Relaxed structures: In3Ga2P4As

Films of In3Ga2P4As with (11-20) faces were cut to different thicknesses. Each has the bulk's composition, and bare surfaces. Indices refer to the conventional cell of the ordered crystal (R3m). The in-plane lattice was held at the bulk's, and all atoms relaxed.

In3Ga2P4As (R3m), relaxed in PBE (VASP):
{"group": "R3m", "cell": {"a": 4.122, "c": 50.531}, "sites": [["As", "3a", 0, 0, 0.9485], ["Ga", "3a", 0, 0, 0.3998], ["Ga", "3a", 0, 0, 0.5991], ["In", "3a", 0, 0, 0.0014], ["In", "3a", 0, 0, 0.2007], ["In", "3a", 0, 0, 0.7985], ["P", "3a", 0, 0, 0.1499], ["P", "3a", 0, 0, 0.3527], ["P", "3a", 0, 0, 0.552], ["P", "3a", 0, 0, 0.7474]]}

The (11-20) surface of In3Ga2P4As (R3m), 4.1 Å film, relaxed in PBE (VASP):
20
Lattice="17.0111 0 0 -0.9987 7.0689 0 0 0 15.0609" pbc="T T F"
P 11.265 0.247 6.222
P 7.194 4.372 6.205
P 0.251 5.952 6.234
As 14.045 3.004 6.263
P 4.023 1.55 6.474
Ga 13.322 0.826 7.198
In 16.395 3.778 7.219
In 9.432 5.111 7.174
Ga 2.305 6.497 7.221
In 6.331 2.24 7.286
In 16.895 0.244 7.842
Ga 2.804 2.962 7.84
In 5.832 5.774 7.774
In 9.932 1.577 7.887
Ga 12.823 4.36 7.863
P 3.523 5.084 8.587
P 0.75 2.418 8.827
P 10.766 3.782 8.839
As 13.546 6.539 8.798
P 7.694 0.837 8.856

The (11-20) surface of In3Ga2P4As (R3m), 6.2 Å film, relaxed in PBE (VASP):
30
Lattice="17.0111 0 0 -0.9987 7.0689 0 0 0 17.1218" pbc="T T F"
P 11.129 0.402 6.233
P 6.968 4.618 6.215
P 0.16 6.079 6.237
As 13.879 3.175 6.284
P 3.857 1.687 6.439
In 6.308 2.248 6.82
In 16.426 3.715 6.795
In 9.401 5.098 6.78
Ga 13.328 0.849 6.895
Ga 2.338 6.507 6.974
P 7.67 0.916 8.561
In 10.246 1.25 8.561
P 0.736 2.387 8.561
Ga 3.128 2.649 8.561
P 10.726 3.783 8.561
Ga 13.131 4.024 8.561
P 3.513 5.114 8.561
In 6.111 5.462 8.561
As 13.583 6.534 8.561
In -0.751 6.929 8.561
Ga 2.338 6.507 10.147
Ga 13.328 0.849 10.227
In 6.308 2.248 10.302
In 16.426 3.715 10.327
In 9.401 5.098 10.341
P 3.857 1.687 10.683
As 13.879 3.175 10.838
P 11.129 0.402 10.889
P 6.968 4.618 10.907
P 0.16 6.079 10.885

The (11-20) surface of In3Ga2P4As (R3m), 8.2 Å film, relaxed in PBE (VASP):
40
Lattice="17.0111 0 0 -0.9987 7.0689 0 0 0 19.1826" pbc="T T F"
P 11.12 0.402 6.181
P 6.979 4.601 6.159
P 0.182 6.067 6.199
As 13.893 3.177 6.278
P 3.841 1.689 6.506
In 16.403 3.764 6.925
In 9.367 5.141 6.874
Ga 13.275 0.887 6.971
In 6.267 2.3 6.956
Ga 2.299 6.524 7.096
In 10.163 1.323 8.4
Ga 13.064 4.119 8.446
In 6.047 5.537 8.381
In -0.851 7.008 8.374
Ga 3.068 2.719 8.529
P 7.616 0.959 8.627
P 0.695 2.427 8.644
P 10.691 3.825 8.603
P 3.484 5.156 8.627
As 13.518 6.599 8.608
P 0.195 5.962 10.538
P 11.19 0.29 10.58
P 3.984 1.622 10.556
As 14.017 3.065 10.574
P 7.117 4.493 10.556
Ga 13.563 0.584 10.737
Ga 2.568 6.253 10.654
In 6.546 2.003 10.801
In -0.352 3.474 10.809
In 9.664 4.858 10.783
Ga 2.798 2.989 12.086
Ga 12.775 4.422 12.212
In 5.768 5.835 12.227
In 16.902 0.229 12.257
In 9.866 1.606 12.309
P 3.341 5.223 12.677
As 13.394 6.711 12.905
P 7.478 1.066 13.024
P 0.681 2.533 12.984
P 10.62 3.937 13.001
